Relaxed structures: Fe

Films of Fe with (10-11) faces were cut to different thicknesses. Each has the bulk's composition, and bare surfaces. The in-plane lattice was held at the bulk's, and all atoms relaxed.

The (10-11) surface of Fe (P63/mmc), 5.6 Å film, relaxed in PBE (Quantum ESPRESSO) (doubtful):
6
Lattice="4.602 0.0001 0 -0.6575 2.3704 0 0 0 17.0448" pbc="T T F"
Fe 2.47 1.961 6.571
Fe 0.148 1.318 6.849
Fe 1.814 0.503 8.399
Fe 3.444 2.232 8.646
Fe 0.508 1.417 10.196
Fe 2.789 0.774 10.474

The (10-11) surface of Fe (P63/mmc), 7.5 Å film, relaxed in PBE (Quantum ESPRESSO) (doubtful):
8
Lattice="4.602 0.0001 0 -0.6575 2.3704 0 0 0 18.9117" pbc="T T F"
Fe 2.475 1.963 6.587
Fe 0.142 1.316 6.841
Fe 1.814 0.503 8.347
Fe 3.458 2.236 8.643
Fe 0.485 1.411 10.269
Fe 2.787 0.773 10.565
Fe 3.801 2.331 12.071
Fe 1.468 1.684 12.324

The (10-11) surface of Fe (P63/mmc), 9.3 Å film, relaxed in PBE (Quantum ESPRESSO) (doubtful):
10
Lattice="4.602 0.0001 0 -0.6575 2.3704 0 0 0 20.7785" pbc="T T F"
Fe 2.476 1.963 6.587
Fe 0.145 1.317 6.836
Fe 1.813 0.503 8.355
Fe 3.453 2.234 8.649
Fe 0.492 1.413 10.233
Fe 2.793 0.775 10.545
Fe 3.777 2.324 12.129
Fe 1.473 1.685 12.423
Fe 3.141 0.871 13.942
Fe 0.81 0.225 14.191

The (10-11) surface of Fe (P63/mmc), 11.2 Å film, relaxed in PBE (Quantum ESPRESSO) (doubtful):
12
Lattice="4.602 0.0001 0 -0.6575 2.3704 0 0 0 22.6453" pbc="T T F"
Fe 2.476 1.963 6.583
Fe 0.146 1.317 6.843
Fe 1.817 0.504 8.36
Fe 3.455 2.235 8.645
Fe 0.488 1.412 10.238
Fe 2.792 0.774 10.551
Fe 3.781 2.325 12.094
Fe 1.482 1.688 12.407
Fe 3.118 0.865 14
Fe 0.811 0.225 14.286
Fe 1.825 1.783 15.802
Fe 4.097 1.136 16.062
